Relaxed structures: Pt5Au

Hydrostatic pressure was applied to Pt5Au. The atoms and the lattice relaxed at each pressure.

Pt5Au (P4/mmm), relaxed in LDA (VASP):
{"group": "P4/mmm", "cell": {"a": 2.78, "c": 11.75}, "sites": [["Au", "1d", 0.5, 0.5, 0.5], ["Pt", "1a", 0, 0, 0], ["Pt", "2g", 0, 0, 0.3266], ["Pt", "2h", 0.5, 0.5, 0.1631]]}

Pt5Au (P4/mmm), relaxed in TPSS (VASP):
{"group": "P4/mmm", "cell": {"a": 2.814, "c": 11.887}, "sites": [["Au", "1d", 0.5, 0.5, 0.5], ["Pt", "1a", 0, 0, 0], ["Pt", "2g", 0, 0, 0.326], ["Pt", "2h", 0.5, 0.5, 0.1625]]}

Pt5Au (P4/mmm), relaxed in TM (VASP):
{"group": "P4/mmm", "cell": {"a": 2.795, "c": 11.814}, "sites": [["Au", "1d", 0.5, 0.5, 0.5], ["Pt", "1a", 0, 0, 0], ["Pt", "2g", 0, 0, 0.326], ["Pt", "2h", 0.5, 0.5, 0.1626]]}

Pt5Au (P4/mmm), at 5 GPa, relaxed in r2SCAN (our DFT code):
{"group": "P4/mmm", "cell": {"a": 2.792, "c": 11.807}, "sites": [["Au", "1d", 0.5, 0.5, 0.5], ["Pt", "1a", 0, 0, 0], ["Pt", "2g", 0, 0, 0.3261], ["Pt", "2h", 0.5, 0.5, 0.1626]]}

Pt5Au (P4/mmm), at 5 GPa, relaxed in PBEsol (our DFT code):
{"group": "P4/mmm", "cell": {"a": 2.776, "c": 11.729}, "sites": [["Au", "1d", 0.5, 0.5, 0.5], ["Pt", "1a", 0, 0, 0], ["Pt", "2g", 0, 0, 0.3268], ["Pt", "2h", 0.5, 0.5, 0.1631]]}

Pt5Au (P4/mmm), at 5 GPa, relaxed in LDA (VASP):
{"group": "P4/mmm", "cell": {"a": 2.765, "c": 11.681}, "sites": [["Au", "1d", 0.5, 0.5, 0.5], ["Pt", "1a", 0, 0, 0], ["Pt", "2g", 0, 0, 0.3271], ["Pt", "2h", 0.5, 0.5, 0.1633]]}

Pt5Au (P4/mmm), at 5 GPa, relaxed in TPSS (VASP):
{"group": "P4/mmm", "cell": {"a": 2.796, "c": 11.809}, "sites": [["Au", "1d", 0.5, 0.5, 0.5], ["Pt", "1a", 0, 0, 0], ["Pt", "2g", 0, 0, 0.3265], ["Pt", "2h", 0.5, 0.5, 0.1628]]}

Pt5Au (P4/mmm), at 5 GPa, relaxed in TM (VASP):
{"group": "P4/mmm", "cell": {"a": 2.778, "c": 11.74}, "sites": [["Au", "1d", 0.5, 0.5, 0.5], ["Pt", "1a", 0, 0, 0], ["Pt", "2g", 0, 0, 0.3266], ["Pt", "2h", 0.5, 0.5, 0.1629]]}

Pt5Au (P4/mmm), at 5 GPa, relaxed in HSE06 (our DFT code):
{"group": "P4/mmm", "cell": {"a": 2.837, "c": 11.366}, "sites": [["Au", "1d", 0.5, 0.5, 0.5], ["Pt", "1a", 0, 0, 0], ["Pt", "2g", 0, 0, 0.3233], ["Pt", "2h", 0.5, 0.5, 0.1594]]}

Pt5Au (P4/mmm), at 10 GPa, relaxed in r2SCAN (our DFT code):
{"group": "P4/mmm", "cell": {"a": 2.777, "c": 11.732}, "sites": [["Au", "1d", 0.5, 0.5, 0.5], ["Pt", "1a", 0, 0, 0], ["Pt", "2g", 0, 0, 0.3266], ["Pt", "2h", 0.5, 0.5, 0.1628]]}

Pt5Au (P4/mmm), at 10 GPa, relaxed in PBEsol (our DFT code):
{"group": "P4/mmm", "cell": {"a": 2.761, "c": 11.664}, "sites": [["Au", "1d", 0.5, 0.5, 0.5], ["Pt", "1a", 0, 0, 0], ["Pt", "2g", 0, 0, 0.3272], ["Pt", "2h", 0.5, 0.5, 0.1633]]}

Pt5Au (P4/mmm), at 10 GPa, relaxed in LDA (VASP):
{"group": "P4/mmm", "cell": {"a": 2.751, "c": 11.618}, "sites": [["Au", "1d", 0.5, 0.5, 0.5], ["Pt", "1a", 0, 0, 0], ["Pt", "2g", 0, 0, 0.3275], ["Pt", "2h", 0.5, 0.5, 0.1635]]}

Pt5Au (P4/mmm), at 10 GPa, relaxed in TPSS (VASP):
{"group": "P4/mmm", "cell": {"a": 2.78, "c": 11.738}, "sites": [["Au", "1d", 0.5, 0.5, 0.5], ["Pt", "1a", 0, 0, 0], ["Pt", "2g", 0, 0, 0.327], ["Pt", "2h", 0.5, 0.5, 0.1631]]}

Pt5Au (P4/mmm), at 10 GPa, relaxed in TM (VASP):
{"group": "P4/mmm", "cell": {"a": 2.763, "c": 11.673}, "sites": [["Au", "1d", 0.5, 0.5, 0.5], ["Pt", "1a", 0, 0, 0], ["Pt", "2g", 0, 0, 0.327], ["Pt", "2h", 0.5, 0.5, 0.1631]]}

Pt5Au (P4/mmm), at 10 GPa, relaxed in HSE06 (our DFT code):
{"group": "P4/mmm", "cell": {"a": 2.82, "c": 11.305}, "sites": [["Au", "1d", 0.5, 0.5, 0.5], ["Pt", "1a", 0, 0, 0], ["Pt", "2g", 0, 0, 0.3239], ["Pt", "2h", 0.5, 0.5, 0.1598]]}

Pt5Au (P4/mmm), at 15 GPa, relaxed in r2SCAN (our DFT code):
{"group": "P4/mmm", "cell": {"a": 2.762, "c": 11.67}, "sites": [["Au", "1d", 0.5, 0.5, 0.5], ["Pt", "1a", 0, 0, 0], ["Pt", "2g", 0, 0, 0.327], ["Pt", "2h", 0.5, 0.5, 0.1631]]}

Pt5Au (P4/mmm), at 15 GPa, relaxed in PBEsol (our DFT code):
{"group": "P4/mmm", "cell": {"a": 2.748, "c": 11.606}, "sites": [["Au", "1d", 0.5, 0.5, 0.5], ["Pt", "1a", 0, 0, 0], ["Pt", "2g", 0, 0, 0.3276], ["Pt", "2h", 0.5, 0.5, 0.1635]]}

Pt5Au (P4/mmm), at 15 GPa, relaxed in LDA (VASP):
{"group": "P4/mmm", "cell": {"a": 2.738, "c": 11.561}, "sites": [["Au", "1d", 0.5, 0.5, 0.5], ["Pt", "1a", 0, 0, 0], ["Pt", "2g", 0, 0, 0.3278], ["Pt", "2h", 0.5, 0.5, 0.1637]]}

Pt5Au (P4/mmm), at 15 GPa, relaxed in TPSS (VASP):
{"group": "P4/mmm", "cell": {"a": 2.766, "c": 11.674}, "sites": [["Au", "1d", 0.5, 0.5, 0.5], ["Pt", "1a", 0, 0, 0], ["Pt", "2g", 0, 0, 0.3274], ["Pt", "2h", 0.5, 0.5, 0.1633]]}

Pt5Au (P4/mmm), at 15 GPa, relaxed in TM (VASP):
{"group": "P4/mmm", "cell": {"a": 2.749, "c": 11.612}, "sites": [["Au", "1d", 0.5, 0.5, 0.5], ["Pt", "1a", 0, 0, 0], ["Pt", "2g", 0, 0, 0.3274], ["Pt", "2h", 0.5, 0.5, 0.1633]]}

Pt5Au (P4/mmm), at 15 GPa, relaxed in HSE06 (our DFT code):
{"group": "P4/mmm", "cell": {"a": 2.803, "c": 11.254}, "sites": [["Au", "1d", 0.5, 0.5, 0.5], ["Pt", "1a", 0, 0, 0], ["Pt", "2g", 0, 0, 0.3245], ["Pt", "2h", 0.5, 0.5, 0.1601]]}
